Computed properties of CoNiRhSe4 (Cm)

This crystal was built from CoTiRhSe4 (Cm) by replacing Ti by Ni.

The geometry is from r2SCAN (VASP, 500 eV cutoff) under symmetry constraints. Single-point runs followed with BEEF-vdW (VASP). Values from PBEsol (VASP) and the machine-learned potential PET-OMat-S follow a separate relaxation.

Computing times, on virtual CPUs of a shared Intel Xeon server
Method | k-points | One run
r2SCAN (VASP) | 10×7×10 | not given
r2SCAN (GPAW) | 10×7×10 | 14 min on 8 CPUs
PBEsol (VASP) | 10×7×10 | not given
BEEF-vdW (VASP) | 10×7×10 | not given
HSE06 (VASP) | 6×4×6 | not given
PET-OMat-S | n/a | under 1 s on 1 CPU
PBEsol+DMFT (w2dynamics) | 10×6×10 | not given
One run is the wall time to compute the 7-atom cell from scratch, at fixed geometry with those k-points, plus any analysis of its bands, orbitals and charges, which differs between methods. DMFT's k-points and times are for primitive cells, which can have fewer atoms, and one run covers its bands and all the iterations of its loop.

The properties listed below are for a state with no moment on Co or Ni. BEEF-vdW is a GGA with nonlocal correlation for dispersion forces, fitted with surface chemistry in mind. The density of states is a broadened average over interpolated bands, and can be 20% or more from the value at the Fermi level itself.

The crystal is monoclinic (Cm). Its primitive cell in extended XYZ format, in Å:
7
Lattice="0 3.5859 0 -2.8209 0 5.5679 6.0809 -1.7929 -0.209" pbc="T T T"
Ni 2.221 0 1.506
Co 3.14 1.793 5.319
Se 2.918 1.793 2.913
Se -1.364 1.793 5.386
Se 4.263 0 0.015
Se -0.007 0 2.396
Rh 0.657 1.793 3.863

Property | Method and value
Formation energy (eV/atom) | r2SCAN gives −0.345, PBEsol gives −0.348, PET-OMat-S gives −0.301
Volume per atom (Å³) | r2SCAN gives 17.04, PBEsol gives 16.32, PET-OMat-S gives 17.19
Bulk modulus (GPa) | PET-OMat-S gives 85
Density of states at E_F (states/eV per atom) | r2SCAN gives 0.54, PBEsol gives 0.74, BEEF-vdW gives 0.64

It has no band gap in r2SCAN, and the states at the Fermi level are mainly Ni d, Se p and Co d. Dynamical mean-field theory (PBEsol+DMFT in w2dynamics; U = 7.3 eV and J = 0.88 eV on Co d; U = 8.5 eV and J = 0.93 eV on Ni d; U = 4.5 eV and J = 0.67 eV on Rh d; a static U of 3 eV on Se p) describes the paramagnet at 600 K. Such results depend on U and J, and some true Mott insulators stay metals. The paramagnet is a Fermi liquid. It has a mass enhancement of 1.4 and no large unscreened d moment.

At 0 K, PET-OMat-S finds no imaginary vibration in a supercell of 56 atoms.